Relaxed structures: Li2ClF

In Li2ClF, every Li atom was replaced by Na, Cu or Ag. Each began in the structure of Li2ClF, and the atoms and the lattice relaxed within its symmetry.

Li2ClF (P4/mmm), relaxed in AM05 (VASP):
{"group": "P4/mmm", "cell": {"a": 3.349, "c": 4.637}, "sites": [["Cl", "1c", 0.5, 0.5, 0], ["F", "1b", 0, 0, 0.5], ["Li", "1a", 0, 0, 0], ["Li", "1d", 0.5, 0.5, 0.5]]}

Li2ClF (P4/mmm), relaxed in r2SCAN+rVV10 (VASP):
{"group": "P4/mmm", "cell": {"a": 3.308, "c": 4.559}, "sites": [["Cl", "1c", 0.5, 0.5, 0], ["F", "1b", 0, 0, 0.5], ["Li", "1a", 0, 0, 0], ["Li", "1d", 0.5, 0.5, 0.5]]}

Na2ClF (P4/mmm), unstable to distortion according to a learned potential, relaxed in r2SCAN (our DFT code):
{"group": "P4/mmm", "cell": {"a": 3.705, "c": 5.2}, "sites": [["Cl", "1c", 0.5, 0.5, 0], ["F", "1b", 0, 0, 0.5], ["Na", "1a", 0, 0, 0], ["Na", "1d", 0.5, 0.5, 0.5]]}

Na2ClF (P4/mmm), unstable to distortion according to a learned potential, relaxed in AM05 (VASP):
{"group": "P4/mmm", "cell": {"a": 3.751, "c": 5.269}, "sites": [["Cl", "1c", 0.5, 0.5, 0], ["F", "1b", 0, 0, 0.5], ["Na", "1a", 0, 0, 0], ["Na", "1d", 0.5, 0.5, 0.5]]}

Na2ClF (P4/mmm), unstable to distortion according to a learned potential, relaxed in r2SCAN+rVV10 (VASP):
{"group": "P4/mmm", "cell": {"a": 3.667, "c": 5.15}, "sites": [["Cl", "1c", 0.5, 0.5, 0], ["F", "1b", 0, 0, 0.5], ["Na", "1a", 0, 0, 0], ["Na", "1d", 0.5, 0.5, 0.5]]}

Cu2ClF (P4/mmm), unstable to distortion according to a learned potential, relaxed in PBEsol (our DFT code):
{"group": "P4/mmm", "cell": {"a": 3.472, "c": 4.452}, "sites": [["Cl", "1c", 0.5, 0.5, 0], ["Cu", "1a", 0, 0, 0], ["Cu", "1d", 0.5, 0.5, 0.5], ["F", "1b", 0, 0, 0.5]]}

Cu2ClF (P4/mmm), unstable to distortion according to a learned potential, relaxed in AM05 (VASP):
{"group": "P4/mmm", "cell": {"a": 3.499, "c": 4.449}, "sites": [["Cl", "1c", 0.5, 0.5, 0], ["Cu", "1a", 0, 0, 0], ["Cu", "1d", 0.5, 0.5, 0.5], ["F", "1b", 0, 0, 0.5]]}

Cu2ClF (P4/mmm), unstable to distortion according to a learned potential, relaxed in r2SCAN+rVV10 (VASP):
{"group": "P4/mmm", "cell": {"a": 3.479, "c": 4.487}, "sites": [["Cl", "1c", 0.5, 0.5, 0], ["Cu", "1a", 0, 0, 0], ["Cu", "1d", 0.5, 0.5, 0.5], ["F", "1b", 0, 0, 0.5]]}

Ag2ClF (P4/mmm), unstable to distortion according to a learned potential, relaxed in r2SCAN (our DFT code):
{"group": "P4/mmm", "cell": {"a": 3.769, "c": 5.089}, "sites": [["Ag", "1a", 0, 0, 0], ["Ag", "1d", 0.5, 0.5, 0.5], ["Cl", "1c", 0.5, 0.5, 0], ["F", "1b", 0, 0, 0.5]]}

Ag2ClF (P4/mmm), unstable to distortion according to a learned potential, relaxed in AM05 (VASP):
{"group": "P4/mmm", "cell": {"a": 3.756, "c": 5.018}, "sites": [["Ag", "1a", 0, 0, 0], ["Ag", "1d", 0.5, 0.5, 0.5], ["Cl", "1c", 0.5, 0.5, 0], ["F", "1b", 0, 0, 0.5]]}

Ag2ClF (P4/mmm), unstable to distortion according to a learned potential, relaxed in r2SCAN+rVV10 (VASP):
{"group": "P4/mmm", "cell": {"a": 3.735, "c": 5.062}, "sites": [["Ag", "1a", 0, 0, 0], ["Ag", "1d", 0.5, 0.5, 0.5], ["Cl", "1c", 0.5, 0.5, 0], ["F", "1b", 0, 0, 0.5]]}
